Relaxed structures: Ge5S2Te3

One point defect at a time was put into Ge5S2Te3: S vacancy (site 1 of 2); Te vacancy (site 1 of 3). The perfect cell has 30 atoms. Its lattice was held, and the atoms relaxed.

A neutral S vacancy (site 1 of 2) in Ge5S2Te3 (Cm), 30-atom cell, relaxed in PBEsol (GPAW):
29
Lattice="3.582 -6.0246 -0.0514 -3.582 -6.0246 0.0514 1.8788 0 -16.223" pbc="T T T"
Ge -1.715 -6.025 -15.884
Ge 1.912 -8.127 -15.833
Ge 1.912 -3.922 -15.833
S 2.83 -10.107 -14.607
S 2.83 -1.942 -14.607
Ge 1.023 -6.025 -13.421
Ge 0.788 -10.071 -13.143
Ge 0.788 -1.978 -13.143
Te 1.803 -7.989 -11.507
Te 1.803 -4.06 -11.507
Te -1.711 -6.025 -11.446
Ge 3.322 -6.025 -9.736
Ge -0.287 -8.02 -9.61
Ge -0.287 -4.03 -9.61
S 0.627 -9.98 -8.271
S 0.639 -6.025 -8.266
S 0.627 -2.069 -8.271
Ge 2.226 -8.069 -6.793
Ge 2.226 -3.981 -6.793
Ge -1.345 -6.025 -6.735
Te 3.214 -6.025 -5.063
Te -0.346 -8.005 -5.004
Te -0.346 -4.045 -5.004
Ge 1.097 -10.095 -3.226
Ge 1.119 -6.025 -3.177
Ge 1.097 -1.955 -3.226
Te 2.142 -8.099 -1.465
Te 2.142 -3.951 -1.465
Te -1.419 -6.025 -1.436

A neutral Te vacancy (site 1 of 3) in Ge5S2Te3 (Cm), 30-atom cell, relaxed in PBEsol (GPAW):
29
Lattice="3.582 -6.0246 -0.0514 -3.582 -6.0246 0.0514 1.8788 0 -16.223" pbc="T T T"
Ge -1.673 -6.025 -15.973
Ge 1.821 -8.286 -15.941
Ge 1.821 -3.764 -15.941
S 2.725 -10.206 -14.57
S 2.725 -1.843 -14.57
S 2.977 -6.025 -14.476
Ge 0.912 -6.025 -13.095
Ge 0.746 -10.526 -13.019
Ge 0.746 -1.523 -13.019
Te 1.89 -8.009 -11.305
Te 1.89 -4.04 -11.305
Ge 3.69 -6.025 -10.465
Ge -0.304 -7.813 -9.555
Ge -0.304 -4.237 -9.555
S 0.532 -9.661 -8.308
S 0.532 -2.389 -8.308
S 0.868 -6.025 -8.047
Ge 2.152 -8.097 -6.876
Ge 2.152 -3.952 -6.876
Ge -1.18 -6.025 -6.715
Te 3.253 -6.025 -5.101
Te -0.344 -8.019 -4.969
Te -0.344 -4.031 -4.969
Ge 1.1 -6.025 -3.374
Ge 1.068 -10.136 -3.254
Ge 1.068 -1.913 -3.254
Te 2.066 -8.072 -1.514
Te -1.366 -6.025 -1.473
Te 2.066 -3.977 -1.514
